Monoclinic NaLiMnI2Br2 from first principles

NaLiMnI2Br2 was built from NaLiMnI4 (I-4) by replacing 50% of the I by Br in an ordered pattern.

How was it computed?
Our DFT code relaxed the cell in r2SCAN, with our DFT code's soft PAW datasets, plane waves to 500 eV, Gaussian smearing of 0.02 eV. A copy was also relaxed with PBEsol (our DFT code).

Computing times, on virtual CPUs of a shared AMD EPYC server
Method | k-points | One run
r2SCAN (our DFT code) | 5×5×5 | 3 min on 1 CPU
PBEsol (our DFT code) | 5×5×5 | 2 min on 1 CPU
TASK (VASP) | 5×5×5 | not given
r2SCAN+rVV10 (our DFT code) | 5×5×5 | 2.2 min on 2 CPUs
PBE0-1/3 (VASP) | 3×3×3 | not given
PBEsol+DMFT (w2dynamics) | 6×6×6 | not given
One run is the wall time to compute the 7-atom cell from scratch, at fixed geometry with those k-points, plus any analysis of its bands, orbitals and charges, which differs between methods. DMFT's k-points and times are for primitive cells, which can have fewer atoms, and one run covers its bands and all the iterations of its loop.

An atom moved by 0.8 Å as the cell relaxed, so its bonds may not be those that it was built with. The cell's proportions changed by 38% as it relaxed. Spin-orbit coupling is left out of the properties listed below, though the crystal holds I. The formation energy's elemental references include the Br2 molecule, the I2 molecule and antiferromagnetic fcc Mn. Bulk NaLiMnI2Br2 was computed with parallel spins. At its relaxed geometry under PBEsol, the lower of two antiparallel starts ends within 15 meV per magnetic atom, so the true order is left open.

What does the calculation predict?
Method | Band gap (eV) | Formation energy (eV/atom) | Spin moment per atom (μB) | Volume per atom (Å³)
r2SCAN | 3.28 | −1.444 | 0.71 | 33.84
PBEsol | 2.01 | −1.134 | 0.71 | 32.20

In r2SCAN the valence edge is mainly Br p, I p and Mn d; the conduction edge is mainly Mn d. PBE0-1/3 typically makes a semiconductor's gap 1.1 eV too wide. The hybrid PBE0-1/3 in the program VASP disagrees on the band gap, giving 5.85 eV. TASK in the program VASP disagrees on the band gap, giving 4.46 eV. The hybrid HSE06 in our DFT code has no result, as it relaxes the crystal to another structure. The hybrid PBE0-1/3 in our DFT code has no result, as it relaxes the crystal to another structure. Dynamical mean-field theory (PBEsol+DMFT in w2dynamics; U = 6.8 eV and J = 0.76 eV on Mn d; a static U of 3 eV on Br p and 3 eV on I p) describes the paramagnet at 600 K. Such results depend on U and J, and a gap is typically 0.6 eV off. The paramagnet is an insulator, whose states are 44% Mn d just below the gap and 71% just above. It has a gap of about 4.0 eV and unscreened d moments of up to 4.9 μB.

What is known of its stability?
At 0 K, PBEsol finds no imaginary vibration at the zone centre.

Where are the atoms?
Monoclinic, C2 (No. 5), with a = 9.364 Å, b = 9.556 Å, c = 6.912 Å, β = 130.0°
Li 2a (0, 0.475, 0)
Na 2a (0, 0.917, 0)
Mn 2b (0, 0.260, 1/2)
I 4c (0.258, 0.649, 0.028)
Br 4c (0.208, 0.400, 0.462)